Relaxed structures: InSb

A uniaxial stress strained InSb along [1-100]. Positive strain is tensile. The atoms and the rest of the lattice relaxed, so that the only stress is the imposed one.

InSb (P63mc), -1.5% uniaxial strain along [1-100], relaxed in r2SCAN (VASP):
{"group": "Cmc2_1", "cell": {"a": 4.652, "b": 7.89, "c": 7.631}, "sites": [["In", "4a", 0, 0.3339, 0.5114], ["Sb", "4a", 0, 0.3301, 0.1386]]}

InSb (P63mc), -1.5% uniaxial strain along [1-100], relaxed in PBEsol (VASP):
{"group": "Cmc2_1", "cell": {"a": 4.629, "b": 7.847, "c": 7.585}, "sites": [["In", "4a", 0, 0.3338, 0.9886], ["Sb", "4a", 0, 0.3301, 0.3614]]}

InSb (P63mc), -1.5% uniaxial strain along [1-100], relaxed in LDA (SIESTA):
{"group": "Cmc2_1", "cell": {"a": 4.588, "b": 7.779, "c": 7.525}, "sites": [["In", "4a", 0, 0.3337, 0.9887], ["Sb", "4a", 0, 0.3301, 0.3613]]}

InSb (P63mc), -0.75% uniaxial strain along [1-100], relaxed in r2SCAN (VASP):
{"group": "Cmc2_1", "cell": {"a": 4.638, "b": 7.95, "c": 7.62}, "sites": [["In", "4a", 0, 0.3336, 0.5117], ["Sb", "4a", 0, 0.3318, 0.1383]]}

InSb (P63mc), -0.75% uniaxial strain along [1-100], relaxed in PBEsol (VASP):
{"group": "Cmc2_1", "cell": {"a": 4.615, "b": 7.907, "c": 7.576}, "sites": [["In", "4a", 0, 0.3334, 0.9883], ["Sb", "4a", 0, 0.3318, 0.3617]]}

InSb (P63mc), -0.75% uniaxial strain along [1-100], relaxed in LDA (SIESTA):
{"group": "Cmc2_1", "cell": {"a": 4.574, "b": 7.839, "c": 7.515}, "sites": [["In", "4a", 0, 0.3332, 0.9884], ["Sb", "4a", 0, 0.332, 0.3616]]}

InSb (P63mc), +0.75% uniaxial strain along [1-100], relaxed in r2SCAN (VASP):
{"group": "Cmc2_1", "cell": {"a": 4.612, "b": 8.07, "c": 7.605}, "sites": [["In", "4a", 0, 0.3332, 0.9878], ["Sb", "4a", 0, 0.3347, 0.3622]]}

InSb (P63mc), +0.75% uniaxial strain along [1-100], relaxed in PBEsol (VASP):
{"group": "Cmc2_1", "cell": {"a": 4.585, "b": 8.027, "c": 7.559}, "sites": [["In", "4a", 0, 0.3335, 0.9877], ["Sb", "4a", 0, 0.3346, 0.3623]]}

InSb (P63mc), +0.75% uniaxial strain along [1-100], relaxed in LDA (SIESTA):
{"group": "Cmc2_1", "cell": {"a": 4.545, "b": 7.957, "c": 7.497}, "sites": [["In", "4a", 0, 0.3336, 0.9878], ["Sb", "4a", 0, 0.3345, 0.3622]]}

InSb (P63mc), +1.5% uniaxial strain along [1-100], relaxed in r2SCAN (VASP):
{"group": "Cmc2_1", "cell": {"a": 4.6, "b": 8.13, "c": 7.599}, "sites": [["In", "4a", 0, 0.3332, 0.9876], ["Sb", "4a", 0, 0.3359, 0.3624]]}

InSb (P63mc), +1.5% uniaxial strain along [1-100], relaxed in PBEsol (VASP):
{"group": "Cmc2_1", "cell": {"a": 4.573, "b": 8.086, "c": 7.549}, "sites": [["In", "4a", 0, 0.3333, 0.9874], ["Sb", "4a", 0, 0.3359, 0.3626]]}

InSb (P63mc), +1.5% uniaxial strain along [1-100], relaxed in LDA (SIESTA):
{"group": "Cmc2_1", "cell": {"a": 4.533, "b": 8.016, "c": 7.487}, "sites": [["In", "4a", 0, 0.3333, 0.9875], ["Sb", "4a", 0, 0.336, 0.3625]]}

InSb (P63mc), +1.5% uniaxial strain along [1-100], other dimensions held, relaxed in r2SCAN (VASP):
{"group": "Cmc2_1", "cell": {"a": 4.624, "b": 8.13, "c": 7.612}, "sites": [["In", "4a", 0, 0.3333, 0.9875], ["Sb", "4a", 0, 0.3352, 0.3625]]}

InSb (P63mc), +1.5% uniaxial strain along [1-100], other dimensions held, relaxed in PBEsol (VASP):
{"group": "Cmc2_1", "cell": {"a": 4.6, "b": 8.086, "c": 7.568}, "sites": [["In", "4a", 0, 0.3334, 0.9874], ["Sb", "4a", 0, 0.3351, 0.3626]]}

InSb (P63mc), +1.5% uniaxial strain along [1-100], other dimensions held, relaxed in LDA (SIESTA):
{"group": "Cmc2_1", "cell": {"a": 4.56, "b": 8.016, "c": 7.506}, "sites": [["In", "4a", 0, 0.3334, 0.9875], ["Sb", "4a", 0, 0.3351, 0.3625]]}
